Relaxed structures from a DFT study of La on Nb's site in LiNbO3 (R3c)

They can include metastable forms and reference structures, such as a clean host or a free molecule. Learned potentials proposed many of the starting structures, and made any amorphous part.

A periodic cell (LaLi38Nb37O114, charge +2), relaxed in r2SCAN:
190
Lattice="7.7065 10.3818 4.6279 12.8441 -1.4831 -4.6279 -5.1376 11.8649 -4.6279" pbc="T T T"
Li 7.703 10.354 -9.19
O 8.46 8.885 -7.771
O 6.058 10.464 -7.688
O 8.641 11.723 -7.644
Li 7.683 13.315 -6.896
Nb 10.249 5.977 -6.194
Nb 2.586 10.394 -6.197
Nb 10.268 14.84 -6.205
La 7.717 10.236 -6.005
O 4.909 7.665 -5.508
O 6.187 8.415 -5.461
O 11.411 9.359 -5.506
O 10.126 10.1 -5.482
O 12.151 3.035 -5.352
O 6.844 5.708 -5.396
O -0.921 10.205 -5.358
O 12.151 11.984 -5.405
O 4.155 13.487 -5.364
O 9.281 4.576 -5.345
O 11.929 5.787 -5.336
O 9.516 7.493 -5.304
O 1.586 9.037 -5.313
O 4.238 10.24 -5.263
O 1.865 11.938 -5.331
O 6.908 12.189 -5.319
O 9.302 13.482 -5.322
O 11.955 14.697 -5.338
O 6.812 14.782 -5.321
O 9.598 16.399 -5.334
O 11.836 17.956 -5.341
Li -0.073 11.903 -4.794
Li 12.873 16.376 -4.768
Li 10.265 2.964 -4.625
Li 5.138 11.931 -4.595
Li 10.354 11.956 -4.559
Li 7.726 16.349 -4.58
Li 7.647 7.24 -4.537
Li 12.919 7.269 -4.469
Li 2.368 7.404 -4.481
Nb 12.832 13.249 -4.001
Nb 2.691 13.391 -4.02
Nb 15.46 17.752 -3.985
Nb 10.276 -0.001 -3.884
Nb 7.704 4.429 -3.911
Nb 12.841 4.425 -3.907
Nb -0.045 8.869 -3.946
Nb 7.652 13.321 -3.924
Nb -2.612 13.424 -3.948
Nb 10.257 17.811 -3.901
Nb 10.235 8.83 -3.766
Nb 5.034 8.975 -3.748
O 8.434 8.832 -3.194
O -1.504 12.049 -3.197
O 13.733 17.535 -3.182
O 5.813 1.559 -3.052
O 3.564 3.138 -3.075
O 6.009 4.297 -3.07
O 11.13 4.29 -3.054
O 8.329 6.037 -3.061
O 3.22 6.063 -3.085
O 11.285 7.459 -3.064
O 13.683 8.698 -3.073
O 16.059 10.439 -3.053
O 5.888 10.487 -3.063
O 8.712 11.943 -3.116
O 13.825 11.963 -3.061
O 11.178 13.153 -3.059
O 0.911 13.299 -3.072
O 13.618 14.823 -3.08
O 3.278 14.912 -3.069
O 0.983 16.459 -3.06
O 3.446 17.627 -3.084
O 8.586 -0.164 -3.01
O 10.952 1.57 -3.036
O 8.684 3.09 -3.035
O 13.805 3.087 -3.004
O 13.53 5.968 -3.028
O 0.939 7.53 -3.028
O 6.015 7.565 -2.951
O -1.706 8.716 -3.043
O 3.328 8.748 -3.037
O 0.613 10.429 -2.976
O 3.549 12.008 -3.04
O 6.009 13.219 -2.955
O 16.297 13.159 -3.025
O -1.887 14.945 -3.049
O 8.356 14.944 -3.049
O 16.419 16.404 -3.05
O 6.094 16.48 -3.024
O 11.261 16.485 -2.971
O 8.58 17.661 -3.043
O 10.932 19.364 -3.018
O 10.956 10.362 -2.947
Li -2.498 10.43 -2.645
Li 12.815 19.197 -2.627
Li 7.694 1.496 -2.347
Li -0.037 5.927 -2.289
Li 5.08 5.926 -2.321
Li 10.23 5.921 -2.287
Li 15.416 5.934 -2.279
Li 2.512 10.394 -2.261
Li 12.851 10.358 -2.273
Li 10.232 14.845 -2.327
Li 15.517 14.792 -2.293
Li 5.145 14.879 -2.269
Li -0.024 14.962 -2.35
Li 7.686 19.294 -2.301
Li 7.696 10.439 -2.201
Nb 0.113 12.057 -1.863
Nb 12.974 16.114 -1.806
Nb -0.03 2.964 -1.604
Nb 5.14 3.005 -1.618
Nb 10.337 3.03 -1.624
Nb 2.523 7.398 -1.571
Nb 7.655 7.424 -1.589
Nb 12.865 7.415 -1.571
Nb 17.978 7.446 -1.599
Nb 5.11 11.927 -1.565
Nb 10.271 11.883 -1.588
Nb 15.412 11.859 -1.588
Nb 2.585 16.31 -1.634
Nb 7.699 16.285 -1.636
Nb 5.115 20.788 -1.628
O 4.129 1.654 -0.795
O 1.679 2.822 -0.75
O 9.571 4.544 -0.765
O 4.45 4.557 -0.751
O 9.371 7.3 -0.795
O 4.098 10.513 -0.757
O 9.586 13.443 -0.753
O 1.583 14.949 -0.755
O 1.89 17.859 -0.809
O 4.147 19.371 -0.792
O 1.87 0.069 -0.736
O 6.82 2.818 -0.745
O 1.549 6.027 -0.709
O 6.712 6.08 -0.703
O 11.846 6.06 -0.731
O 4.206 7.268 -0.722
O 14.53 7.27 -0.709
O 1.835 8.948 -0.72
O 7.006 8.993 -0.735
O 12.157 8.955 -0.724
O 17.284 8.984 -0.728
O 9.249 10.533 -0.731
O 14.399 10.494 -0.726
O 19.562 10.514 -0.701
O 1.583 11.672 -0.746
O 6.789 11.712 -0.715
O 11.932 11.705 -0.721
O 17.077 11.684 -0.728
O 4.407 13.416 -0.683
O 14.712 13.395 -0.716
O 6.689 14.97 -0.71
O 11.859 15.036 -0.744
O 4.242 16.135 -0.723
O 9.37 16.163 -0.738
O 7.03 17.873 -0.734
O 1.664 20.598 -0.743
Li 2.584 4.456 0.022
Li 7.698 4.487 -0.001
Li 5.12 8.921 0.033
Li 10.265 8.93 0.023
Li 15.419 8.925 0.032
Li 7.692 13.366 0.022
Li 12.835 13.367 0.047
Li 5.152 17.791 -0.001
Li 2.563 13.352 0.051
Nb 5.104 5.953 0.721
Nb 10.267 5.959 0.692
Nb 2.546 10.375 0.707
Nb 7.683 10.402 0.725
Nb 12.848 10.386 0.722
Nb 5.136 14.867 0.742
Nb 10.244 14.862 0.7
O 10.942 7.506 1.548
O 3.438 5.776 1.596
O 5.793 7.502 1.574
O 3.529 9.032 1.586
O 8.674 9.03 1.574
O 13.819 9.044 1.634
O 5.998 10.235 1.58
O 11.152 10.217 1.575
O 8.382 11.947 1.586
O 6.123 13.48 1.598
O 8.59 14.677 1.583
O 5.809 16.387 1.62
Li 7.688 7.413 2.283
Li 5.106 11.879 2.335
Li 10.285 11.898 2.301

A periodic cell (LaLi38Nb37O114, charge +4), relaxed in r2SCAN:
190
Lattice="7.7065 10.3818 4.6279 12.8441 -1.4831 -4.6279 -5.1376 11.8649 -4.6279" pbc="T T T"
Li 7.714 10.286 -9.168
O 8.405 8.877 -7.704
O 6.107 10.475 -7.679
O 8.865 11.65 -7.433
Li 10.25 8.725 -7.129
Li 7.696 13.397 -6.81
O 9.881 11.098 -6.543
Nb 10.28 5.958 -6.242
Nb 2.642 10.363 -6.221
Nb 10.297 14.845 -6.224
La 7.566 10.155 -5.885
O 4.843 7.602 -5.474
O 9.556 7.603 -5.454
O 6.113 8.349 -5.477
O 12.156 3.04 -5.365
O 6.857 5.7 -5.397
O 11.734 9.082 -5.351
O -0.918 10.24 -5.351
O 1.944 11.934 -5.373
O 12.168 11.929 -5.379
O 11.974 14.663 -5.359
O 9.631 16.407 -5.35
O 9.3 4.58 -5.342
O 11.917 5.801 -5.325
O 1.603 9.049 -5.307
O 4.286 10.223 -5.272
O 6.913 12.175 -5.327
O 4.129 13.507 -5.316
O 9.287 13.538 -5.326
O 6.815 14.773 -5.313
O 11.868 17.943 -5.332
Li 0.148 11.792 -4.774
Li 12.883 16.344 -4.757
Li 10.294 2.957 -4.584
Li 7.7 7.244 -4.554
Li 12.905 7.394 -4.609
Li 5.097 11.959 -4.575
Li 7.746 16.333 -4.598
Li 2.396 7.404 -4.503
Li 10.354 12.091 -4.546
Nb 7.772 4.424 -3.952
Nb -0.037 8.842 -3.99
Nb 12.863 13.239 -3.998
Nb 15.453 17.747 -3.967
Nb 10.305 0.007 -3.884
Nb 12.821 4.445 -3.882
Nb 10.371 8.759 -3.87
Nb 2.559 13.331 -3.92
Nb 7.633 13.331 -3.924
Nb 10.274 17.778 -3.898
Nb 5.035 8.96 -3.734
O 8.506 8.836 -3.361
O 13.73 17.512 -3.172
O 5.812 1.556 -3.071
O 3.566 3.113 -3.058
O 6.041 4.316 -3.052
O 8.37 6.032 -3.088
O 3.233 6.051 -3.072
O -1.703 8.663 -3.085
O 13.707 8.691 -3.067
O 10.901 10.423 -3.129
O 0.511 10.494 -3.054
O 5.913 10.474 -3.084
O 8.712 11.96 -3.135
O 0.822 13.127 -3.07
O 11.2 13.173 -3.071
O 13.632 14.811 -3.081
O -1.869 14.916 -3.089
O 3.243 14.876 -3.056
O 0.987 16.423 -3.059
O 16.42 16.386 -3.057
O 3.459 17.604 -3.072
O 8.622 -0.186 -3.022
O 10.97 1.568 -3.021
O 8.688 3.083 -3.025
O 13.834 3.095 -3.032
O 11.137 4.276 -3.047
O 13.522 5.991 -3.02
O 11.224 7.433 -2.958
O 0.955 7.553 -3.028
O 6.046 7.565 -2.96
O 3.327 8.754 -3.034
O 16.079 10.421 -3.038
O 3.551 11.983 -3.024
O 13.846 11.958 -3.037
O 6.002 13.216 -2.956
O 16.317 13.152 -3.029
O 8.366 14.945 -3.04
O 6.103 16.472 -3.004
O 11.273 16.454 -2.968
O 8.605 17.65 -3.036
O 10.958 19.35 -3.028
O -1.939 12.045 -2.82
Li 12.835 19.18 -2.679
Li -0.006 14.827 -2.358
Li 7.72 1.443 -2.3
Li 0.004 5.932 -2.285
Li 15.432 5.913 -2.282
Li 5.091 5.968 -2.322
Li 2.519 10.393 -2.273
Li 7.752 10.395 -2.257
Li 12.833 10.353 -2.293
Li 10.244 14.825 -2.327
Li 15.507 14.784 -2.307
Li 5.12 14.866 -2.32
Li 7.691 19.278 -2.335
Li 10.234 5.873 -2.238
Nb 12.977 16.09 -1.793
Nb 5.241 3.079 -1.718
Nb 10.296 2.98 -1.568
Nb 2.535 7.405 -1.569
Nb 7.692 7.409 -1.621
Nb 12.907 7.396 -1.554
Nb 18.005 7.422 -1.595
Nb 0.065 11.839 -1.619
Nb 15.437 11.836 -1.581
Nb 5.124 11.903 -1.563
Nb 10.277 11.865 -1.634
Nb 2.561 16.295 -1.647
Nb 7.716 16.265 -1.641
Nb 5.125 20.797 -1.622
O 1.674 2.901 -0.753
O 4.453 4.505 -0.75
O 9.587 4.55 -0.756
O 9.379 7.283 -0.776
O 7.053 8.991 -0.776
O 11.94 11.664 -0.766
O 9.617 13.417 -0.754
O 1.597 14.918 -0.752
O 1.904 17.841 -0.802
O 7.041 17.887 -0.76
O 4.159 19.397 -0.767
O 1.881 0.097 -0.686
O 4.249 1.553 -0.745
O 6.806 2.797 -0.725
O 1.527 6.064 -0.722
O 6.736 6.074 -0.726
O 11.881 6.06 -0.69
O 4.223 7.235 -0.732
O 14.564 7.264 -0.695
O 1.863 8.976 -0.733
O 12.178 8.959 -0.741
O 17.342 8.98 -0.735
O 4.132 10.49 -0.74
O 9.28 10.521 -0.747
O 14.439 10.485 -0.709
O 1.666 11.686 -0.713
O 6.81 11.702 -0.728
O 17.119 11.677 -0.731
O 4.431 13.398 -0.676
O 14.742 13.389 -0.714
O 6.719 14.961 -0.69
O 11.878 15 -0.729
O 4.255 16.122 -0.729
O 9.385 16.153 -0.724
O 1.692 20.577 -0.739
O 19.652 10.511 -0.648
Li 5.152 17.812 -0.053
Li 7.74 4.462 0.014
Li 2.568 4.591 0.037
Li 5.155 8.896 0.014
Li 10.285 8.916 0.006
Li 15.47 8.906 0.033
Li 7.731 13.341 -0.032
Li 12.834 13.307 -0.038
Li 2.595 13.335 0.062
Nb 2.692 1.74 0.297
Nb 5.141 5.941 0.714
Nb 10.283 5.953 0.706
Nb 2.58 10.337 0.738
Nb 7.688 10.386 0.701
Nb 12.869 10.351 0.71
Nb 5.105 14.901 0.686
Nb 10.262 14.862 0.699
O 3.462 5.768 1.57
O 5.829 7.477 1.57
O 10.938 7.511 1.574
O 3.556 8.992 1.599
O 8.69 9.044 1.586
O 13.838 9.034 1.635
O 6.013 10.204 1.562
O 11.165 10.211 1.568
O 8.376 11.946 1.569
O 6.103 13.459 1.596
O 8.606 14.663 1.581
O 5.824 16.371 1.633
Li 10.266 11.877 1.917
Li 7.721 7.405 2.289
Li 5.074 11.82 2.309
Nb 7.55 13.368 2.933

A periodic cell (LaLi38Nb37O114, charge -1, atomic moments summing to 0.9 μB), relaxed in r2SCAN:
190
Lattice="7.7065 10.3818 4.6279 12.8441 -1.4831 -4.6279 -5.1376 11.8649 -4.6279" pbc="T T T"
Li 7.694 10.373 -9.163
O 6.031 10.461 -7.755
O 8.461 8.886 -7.738
O 8.617 11.763 -7.695
Li 5.097 8.849 -7.03
Li 10.296 8.92 -6.933
Li 7.691 13.362 -6.919
Nb 10.273 5.947 -6.219
Nb 2.598 10.391 -6.22
Nb 10.278 14.827 -6.223
La 7.651 10.336 -5.966
O 12.171 3.024 -5.353
O 6.821 5.711 -5.374
O 11.956 5.745 -5.355
O 6.38 8.502 -5.393
O -0.892 10.208 -5.358
O 9.613 16.384 -5.355
O 11.858 17.94 -5.358
O 9.289 4.573 -5.344
O 4.447 7.462 -5.348
O 9.582 7.473 -5.348
O 11.999 8.932 -5.313
O 1.596 9.036 -5.343
O 4.272 10.223 -5.34
O 9.79 10.192 -5.324
O 1.904 11.936 -5.347
O 12.202 11.912 -5.348
O 6.845 12.305 -5.315
O 4.149 13.518 -5.345
O 9.299 13.485 -5.329
O 11.963 14.655 -5.348
O 6.827 14.846 -5.308
Li 10.29 2.972 -4.599
Li 7.726 7.286 -4.577
Li 2.514 7.416 -4.569
Li 12.866 7.369 -4.572
Li 0.01 11.868 -4.604
Li 5.078 11.941 -4.598
Li 10.342 11.9 -4.593
Li 12.849 16.333 -4.644
Li 7.744 16.377 -4.578
Nb 10.268 0.017 -3.908
Nb 7.713 4.423 -3.906
Nb 12.846 4.45 -3.906
Nb -0.006 8.884 -3.926
Nb 10.295 8.969 -3.922
Nb -2.574 13.349 -3.895
Nb 12.852 13.32 -3.943
Nb 2.571 13.362 -3.915
Nb 7.662 13.351 -3.913
Nb 10.259 17.818 -3.931
Nb 15.44 17.781 -3.939
Nb 5.091 8.89 -3.829
O 11.157 4.295 -3.055
O 8.362 6.018 -3.062
O 8.551 8.763 -3.134
O 0.696 10.44 -3.057
O 5.91 10.446 -3.128
O 3.602 11.991 -3.058
O 8.693 11.976 -3.073
O 11.175 13.164 -3.051
O 3.454 17.628 -3.055
O 13.72 17.573 -3.109
O 8.583 -0.151 -3.038
O 5.842 1.555 -3.03
O 10.955 1.581 -3.041
O 3.572 3.105 -3.046
O 8.697 3.092 -3.028
O 13.84 3.086 -3.029
O 6.029 4.282 -3.042
O 3.251 6.005 -3.046
O 13.552 5.982 -3.043
O 0.974 7.525 -3.031
O 11.328 7.532 -3.049
O -1.676 8.724 -3.038
O 3.381 8.729 -3.037
O 13.782 8.74 -3.018
O 16.11 10.453 -3.048
O -1.534 11.985 -3.043
O 13.844 11.98 -3.038
O 0.918 13.176 -3.033
O 16.304 13.183 -3.035
O -1.864 14.903 -3.037
O 3.272 14.899 -3.04
O 13.541 14.871 -3.043
O 8.384 14.97 -3.044
O 0.992 16.424 -3.045
O 16.416 16.404 -3.048
O 6.106 16.476 -3.008
O 11.258 16.457 -3.041
O 8.593 17.661 -3.044
O 10.952 19.364 -3.05
O 6.044 7.537 -2.915
O 11.015 10.421 -2.925
O 6.035 13.249 -2.922
Li 7.725 1.496 -2.278
Li -0.005 5.929 -2.286
Li 5.115 5.913 -2.273
Li 15.422 5.948 -2.295
Li 10.276 5.965 -2.325
Li 2.565 10.405 -2.296
Li 12.878 10.383 -2.258
Li 0.006 14.819 -2.305
Li 10.262 14.846 -2.33
Li 15.436 14.822 -2.296
Li 5.134 14.875 -2.263
Li 7.693 19.291 -2.3
Li 7.729 10.396 -2.241
Nb 12.893 16.272 -1.666
Nb 0.018 2.964 -1.59
Nb 5.144 2.968 -1.596
Nb 10.323 2.996 -1.576
Nb 2.556 7.408 -1.584
Nb 7.707 7.423 -1.603
Nb 12.816 7.432 -1.619
Nb 17.983 7.441 -1.6
Nb 0.006 11.812 -1.596
Nb 5.14 11.901 -1.596
Nb 10.294 11.876 -1.594
Nb 15.424 11.865 -1.602
Nb 2.578 16.313 -1.614
Nb 7.726 16.296 -1.619
Nb 5.137 20.765 -1.601
O 9.574 4.553 -0.75
O 9.395 7.282 -0.754
O 17.278 8.988 -0.762
O 4.173 10.486 -0.759
O 1.721 11.69 -0.755
O 1.881 17.847 -0.767
O 4.153 19.368 -0.767
O 1.895 0.057 -0.717
O 4.163 1.608 -0.737
O 1.706 2.798 -0.74
O 6.821 2.803 -0.715
O 4.466 4.524 -0.732
O 1.576 6.036 -0.721
O 6.744 6.07 -0.7
O 11.854 6.069 -0.715
O 4.234 7.234 -0.718
O 14.52 7.236 -0.742
O 1.886 8.949 -0.709
O 7.041 8.979 -0.73
O 12.18 8.976 -0.708
O 9.284 10.521 -0.724
O 14.42 10.514 -0.72
O 19.566 10.514 -0.723
O 6.823 11.69 -0.732
O 11.949 11.729 -0.688
O 17.099 11.71 -0.744
O 4.442 13.388 -0.684
O 9.59 13.432 -0.739
O 14.731 13.404 -0.719
O 1.59 14.95 -0.725
O 6.715 14.971 -0.706
O 11.859 14.975 -0.746
O 4.253 16.126 -0.727
O 9.395 16.159 -0.718
O 7.045 17.874 -0.736
O 1.68 20.587 -0.742
Li 2.586 4.445 0.027
Li 7.72 4.46 0.012
Li 5.149 8.897 0.019
Li 10.287 8.919 0.021
Li 15.409 8.899 0.007
Li 2.569 13.346 0.021
Li 7.706 13.357 0.018
Li 12.851 13.368 0.032
Li 5.158 17.788 0
Nb 5.142 5.936 0.723
Nb 10.272 5.944 0.701
Nb 2.584 10.392 0.701
Nb 7.71 10.395 0.719
Nb 12.853 10.39 0.734
Nb 5.147 14.845 0.733
Nb 10.275 14.841 0.705
O 3.469 5.767 1.593
O 5.827 7.485 1.578
O 10.956 7.498 1.567
O 3.582 9.025 1.567
O 8.699 9.03 1.587
O 13.834 9.033 1.61
O 6.034 10.226 1.584
O 11.169 10.22 1.594
O 8.406 11.938 1.584
O 6.141 13.475 1.591
O 8.607 14.664 1.585
O 5.835 16.377 1.596
Li 7.704 7.42 2.318
Li 5.143 11.879 2.335
Li 10.288 11.879 2.343

A periodic cell (LaLi38Nb37O114, charge +1, atomic moments summing to 0.9 μB), relaxed in r2SCAN:
190
Lattice="7.7065 10.3818 4.6279 12.8441 -1.4831 -4.6279 -5.1376 11.8649 -4.6279" pbc="T T T"
Li 7.683 10.361 -9.183
O 8.452 8.879 -7.748
O 6.041 10.454 -7.732
O 8.609 11.737 -7.656
Li 10.302 8.902 -7.015
Li 7.682 13.339 -6.895
Nb 10.26 5.956 -6.206
Nb 2.6 10.388 -6.203
Nb 10.274 14.831 -6.211
La 7.631 10.259 -5.997
O 4.886 7.648 -5.499
O 6.165 8.393 -5.468
O 6.847 5.711 -5.395
O 9.539 7.491 -5.351
O 11.802 9.062 -5.354
O -0.903 10.211 -5.361
O 9.866 10.199 -5.397
O 12.158 11.947 -5.383
O 12.161 3.034 -5.346
O 9.283 4.571 -5.346
O 11.937 5.769 -5.339
O 1.6 9.032 -5.329
O 4.261 10.241 -5.274
O 1.888 11.934 -5.341
O 6.879 12.229 -5.306
O 4.133 13.511 -5.343
O 9.294 13.493 -5.316
O 11.961 14.682 -5.335
O 6.811 14.804 -5.306
O 9.615 16.397 -5.336
O 11.847 17.954 -5.343
Li 12.877 16.371 -4.771
Li -0.023 11.884 -4.665
Li 10.277 2.976 -4.603
Li 7.692 7.25 -4.554
Li 12.825 7.392 -4.563
Li 10.312 11.934 -4.566
Li 5.094 11.972 -4.577
Li 7.731 16.356 -4.584
Li 2.379 7.403 -4.482
Nb 12.832 13.25 -4.001
Nb 15.472 17.758 -3.979
Nb 10.266 0.019 -3.898
Nb 7.704 4.426 -3.907
Nb 12.831 4.449 -3.892
Nb -0.039 8.878 -3.941
Nb 7.651 13.339 -3.914
Nb -2.611 13.379 -3.908
Nb 2.586 13.367 -3.942
Nb 10.255 17.808 -3.911
Nb 10.283 8.893 -3.844
Nb 5.044 8.981 -3.748
O 8.482 8.819 -3.214
O 13.739 17.525 -3.18
O 3.564 3.13 -3.056
O 6.018 4.294 -3.055
O 8.342 6.037 -3.068
O 3.234 6.06 -3.075
O 11.285 7.501 -3.05
O 5.91 10.489 -3.069
O -1.546 12.001 -3.103
O 8.708 11.972 -3.085
O 13.832 11.966 -3.054
O 11.185 13.169 -3.05
O 13.624 14.816 -3.075
O 3.266 14.901 -3.055
O 0.983 16.442 -3.063
O 16.425 16.394 -3.06
O 3.448 17.624 -3.076
O 8.587 -0.159 -3.019
O 5.821 1.562 -3.036
O 10.95 1.57 -3.025
O 8.689 3.093 -3.03
O 13.821 3.097 -3.007
O 11.139 4.289 -3.046
O 13.535 5.986 -3.028
O 0.953 7.534 -3.029
O 6.024 7.574 -2.952
O -1.692 8.725 -3.038
O 13.726 8.723 -3.045
O 3.34 8.754 -3.036
O 0.661 10.44 -3.034
O 16.077 10.442 -3.05
O 3.573 12.003 -3.041
O 0.892 13.196 -3.045
O 16.303 13.166 -3.026
O -1.884 14.921 -3.033
O 8.367 14.959 -3.04
O 6.098 16.483 -3.014
O 11.265 16.486 -2.97
O 8.585 17.661 -3.043
O 10.939 19.365 -3.034
O 10.976 10.401 -2.933
O 6.015 13.237 -2.936
Li 12.812 19.183 -2.649
Li -0.005 14.871 -2.356
Li 7.706 1.497 -2.293
Li -0.021 5.928 -2.283
Li 5.096 5.93 -2.305
Li 10.246 5.937 -2.303
Li 15.418 5.939 -2.284
Li 2.526 10.42 -2.272
Li 12.855 10.368 -2.258
Li 15.518 14.793 -2.293
Li 5.13 14.879 -2.272
Li 10.237 14.851 -2.313
Li 7.694 19.296 -2.3
Li 7.726 10.431 -2.217
Nb 12.978 16.111 -1.805
Nb 0.017 11.888 -1.708
Nb -0.008 2.969 -1.589
Nb 5.132 2.983 -1.6
Nb 10.308 3.005 -1.58
Nb 2.523 7.404 -1.563
Nb 7.68 7.43 -1.605
Nb 12.852 7.425 -1.588
Nb 17.983 7.446 -1.604
Nb 5.124 11.927 -1.566
Nb 10.285 11.886 -1.582
Nb 15.416 11.859 -1.593
Nb 2.583 16.305 -1.631
Nb 7.708 16.288 -1.627
Nb 5.13 20.787 -1.617
O 9.568 4.558 -0.759
O 9.377 7.3 -0.779
O 4.132 10.504 -0.757
O 1.637 11.685 -0.751
O 1.58 14.939 -0.754
O 1.887 17.853 -0.806
O 4.154 19.367 -0.788
O 1.88 0.068 -0.724
O 4.142 1.635 -0.749
O 1.687 2.806 -0.733
O 6.808 2.811 -0.72
O 4.451 4.549 -0.744
O 1.56 6.031 -0.709
O 6.723 6.089 -0.715
O 11.848 6.07 -0.723
O 4.213 7.262 -0.725
O 14.524 7.258 -0.716
O 1.845 8.96 -0.721
O 7.029 8.999 -0.744
O 12.171 8.97 -0.716
O 17.281 8.982 -0.743
O 9.266 10.537 -0.722
O 14.41 10.506 -0.717
O 19.559 10.517 -0.71
O 6.804 11.716 -0.713
O 11.942 11.722 -0.7
O 17.086 11.694 -0.729
O 4.416 13.412 -0.677
O 14.72 13.398 -0.718
O 9.599 13.452 -0.743
O 6.701 14.971 -0.705
O 11.867 15.031 -0.736
O 4.244 16.129 -0.727
O 9.38 16.166 -0.726
O 7.039 17.879 -0.736
O 1.672 20.593 -0.746
Li 2.579 4.445 0.032
Li 7.706 4.474 0
Li 5.137 8.913 0.025
Li 10.275 8.929 0.019
Li 15.416 8.912 0.033
Li 2.566 13.349 0.032
Li 7.705 13.368 0.028
Li 5.158 17.785 -0.01
Li 12.847 13.367 0.059
Nb 5.116 5.945 0.717
Nb 10.27 5.957 0.696
Nb 2.563 10.375 0.704
Nb 7.695 10.405 0.725
Nb 12.853 10.388 0.734
Nb 5.143 14.857 0.741
Nb 10.259 14.862 0.708
O 3.453 5.773 1.599
O 5.805 7.495 1.57
O 10.948 7.508 1.556
O 3.548 9.025 1.576
O 8.684 9.037 1.583
O 13.831 9.043 1.627
O 6.009 10.231 1.577
O 11.158 10.222 1.587
O 8.392 11.947 1.589
O 6.132 13.482 1.599
O 8.602 14.677 1.591
O 5.825 16.386 1.608
Li 7.693 7.414 2.289
Li 5.124 11.879 2.334
Li 10.28 11.895 2.329
